Relaxed structures: Ta2Ir2AlSb

One point defect at a time was put into Ta2Ir2AlSb: Al vacancy; Ta-on-Al antisite; Sb interstitial. The perfect cell has 24 atoms. Its lattice was held, and the atoms relaxed.

Ta2Ir2AlSb (Fdd2), relaxed in r2SCAN:
{"group": "Fdd2", "cell": {"a": 8.633, "b": 8.633, "c": 12.215}, "sites": [["Al", "8a", 0, 0, 0.25], ["Ir", "16b", 0.0037, 0.2537, 0.625], ["Sb", "8a", 0, 0, 0.75], ["Ta", "8a", 0, 0, 0.0051], ["Ta", "8a", 0, 0, 0.495]]}

Ta2Ir2AlSb (Fdd2), relaxed in PBEsol:
{"group": "Fdd2", "cell": {"a": 8.598, "b": 8.598, "c": 12.163}, "sites": [["Al", "8a", 0, 0, 0.25], ["Ir", "16b", 0.0037, 0.2537, 0.625], ["Sb", "8a", 0, 0, 0.75], ["Ta", "8a", 0, 0, 0.0046], ["Ta", "8a", 0, 0, 0.4954]]}

A neutral Al vacancy in Ta2Ir2AlSb (Fdd2), 24-atom cell, relaxed in r2SCAN:
23
Lattice="-3.0522 3.0522 6.1075 3.0522 -3.0522 6.1075 6.1045 6.1045 0" pbc="T T T"
Ta 0.013 -0.002 3.001
Ta 3.059 3.066 3.111
Al 6.104 3.052 3.062
Sb 3.052 6.104 3.096
Ir 1.566 1.54 4.594
Ir 4.584 4.526 4.591
Ta 0 3.052 6.01
Sb -0.006 0.016 6.11
Ta 3.052 0 6.146
Al -3.038 3.048 6.111
Al 3.038 3.056 6.111
Ta 6.104 3.052 6.088
Sb 0.006 6.088 6.11
Ta 3.052 6.104 6.17
Ir 4.561 1.555 7.614
Ir 7.648 4.549 7.614
Ir 1.579 4.579 7.629
Ir 4.525 7.63 7.629
Sb 0 3.052 9.111
Ta 3.04 3.054 9.108
Ta 6.098 6.091 9.219
Ir 1.487 1.513 10.701
Ir 4.573 4.63 10.698

A neutral Al vacancy in Ta2Ir2AlSb (Fdd2), 24-atom cell, relaxed in PBEsol:
23
Lattice="-3.0398 3.0398 6.0815 3.0398 -3.0398 6.0815 6.0796 6.0796 0" pbc="T T T"
Ta 0.012 0.002 2.992
Al 6.08 3.04 3.05
Ta 3.041 3.053 3.092
Sb 3.04 6.08 3.078
Ir 1.552 1.539 4.572
Ir 4.563 4.508 4.571
Ta 0 3.04 5.996
Sb -0.008 0.016 6.084
Ta 3.04 0 6.113
Al -3.024 3.035 6.084
Al 3.024 3.045 6.084
Ta 6.08 3.04 6.065
Sb 0.008 6.064 6.084
Ta 3.04 6.08 6.14
Ir 4.537 1.545 7.581
Ir 7.622 4.534 7.581
Ir 1.574 4.561 7.599
Ir 4.506 7.598 7.599
Sb 0 3.04 9.077
Ta 3.028 3.038 9.074
Ta 6.079 6.066 9.174
Ir 1.488 1.501 10.654
Ir 4.556 4.612 10.652

A neutral Ta-on-Al antisite in Ta2Ir2AlSb (Fdd2), 24-atom cell, relaxed in r2SCAN:
24
Lattice="-3.0522 3.0522 6.1075 3.0522 -3.0522 6.1075 6.1045 6.1045 0" pbc="T T T"
Ta 6.097 6.058 2.994
Ta 3.086 3.043 3.113
Ta 0 3.052 3.062
Sb 3.052 6.104 3.055
Ir 1.524 1.558 4.581
Ir 4.578 4.527 4.583
Ta 6.104 3.052 6.033
Ta 3.052 0 6.15
Sb 6.104 0.01 6.11
Ta 0 3.052 6.079
Al 3.058 3.051 6.108
Al 9.151 3.053 6.108
Sb 6.105 6.094 6.11
Ta 3.052 6.104 6.161
Ir 1.571 -1.531 7.643
Ir 4.534 1.531 7.643
Ir 1.575 4.584 7.625
Ir 4.529 7.625 7.625
Ta 3.059 3.099 9.102
Sb 0 3.052 9.157
Al 3.052 6.104 9.155
Ta 6.07 6.113 9.22
Ir 1.529 1.495 10.688
Ir 4.579 4.63 10.69

A neutral Ta-on-Al antisite in Ta2Ir2AlSb (Fdd2), 24-atom cell, relaxed in PBEsol:
24
Lattice="-3.0398 3.0398 6.0815 3.0398 -3.0398 6.0815 6.0796 6.0796 0" pbc="T T T"
Ta 0 3.04 3.047
Ta 6.071 6.038 2.985
Sb 3.04 6.08 3.042
Ta 3.078 3.031 3.094
Ir 1.514 1.56 4.558
Ir 4.561 4.507 4.563
Ta 6.08 3.04 6.013
Ta 3.04 0 6.116
Sb 6.081 0.008 6.083
Ta 0 3.04 6.062
Al 3.046 3.04 6.081
Al 9.113 3.039 6.081
Ta 3.04 6.08 6.131
Sb 6.078 6.071 6.083
Ir 1.566 -1.517 7.613
Ir 4.513 1.517 7.613
Ir 1.571 4.564 7.594
Ir 4.508 7.596 7.594
Sb 0 3.04 9.119
Ta 3.048 3.082 9.067
Al 3.04 6.08 9.117
Ta 6.041 6.089 9.176
Ir 1.526 1.479 10.64
Ir 4.559 4.612 10.645

A neutral Sb interstitial in Ta2Ir2AlSb (Fdd2), 24-atom cell, relaxed in r2SCAN:
25
Lattice="-3.0522 3.0522 6.1075 3.0522 -3.0522 6.1075 6.1045 6.1045 0" pbc="T T T"
Sb 3.011 2.988 0.104
Al 6.063 6.048 0.107
Ta 6.039 6.047 3.041
Al 0.04 2.938 3.135
Al 6.004 2.997 3.102
Sb 2.996 6.011 3.099
Sb 2.936 0.065 3.151
Ta 2.987 2.994 3.158
Ir 4.492 4.431 4.591
Ir 1.448 1.542 4.683
Ta -0.091 3.019 6.081
Al 3.035 3.029 6.132
Ta 6.035 2.989 6.118
Sb 5.978 5.979 6.056
Ta 3.041 -0.107 6.163
Ta 3.008 6.04 6.231
Ir 7.662 4.453 7.621
Ir 4.411 7.619 7.648
Ir 4.477 1.457 7.677
Ir 1.533 4.516 7.691
Ta 1.411 1.374 7.777
Ta 3.063 3.049 9.195
Sb 5.947 6.051 9.425
Ir 1.545 1.511 10.757
Ir 4.496 4.527 10.839

A neutral Sb interstitial in Ta2Ir2AlSb (Fdd2), 24-atom cell, relaxed in PBEsol:
25
Lattice="-3.0398 3.0398 6.0815 3.0398 -3.0398 6.0815 6.0796 6.0796 0" pbc="T T T"
Sb 2.998 2.975 0.105
Al 6.038 6.028 0.109
Ta 6.015 6.023 3.035
Sb 2.92 0.065 3.143
Al 0.043 2.921 3.127
Ta 2.972 2.976 3.139
Al 5.978 2.985 3.086
Sb 2.983 5.981 3.084
Ir 4.473 4.411 4.567
Ir 1.444 1.537 4.674
Sb 5.948 5.952 6.031
Ta 3.035 -0.109 6.133
Ta -0.095 3.014 6.056
Al 3.027 3.022 6.101
Ta 6.01 2.98 6.098
Ta 2.997 6.015 6.2
Ir 4.451 1.45 7.642
Ir 7.625 4.448 7.599
Ir 4.401 7.588 7.618
Ta 1.405 1.37 7.741
Ir 1.527 4.491 7.656
Ta 3.058 3.044 9.158
Sb 5.924 6.014 9.372
Ir 1.539 1.503 10.698
Ir 4.478 4.511 10.798
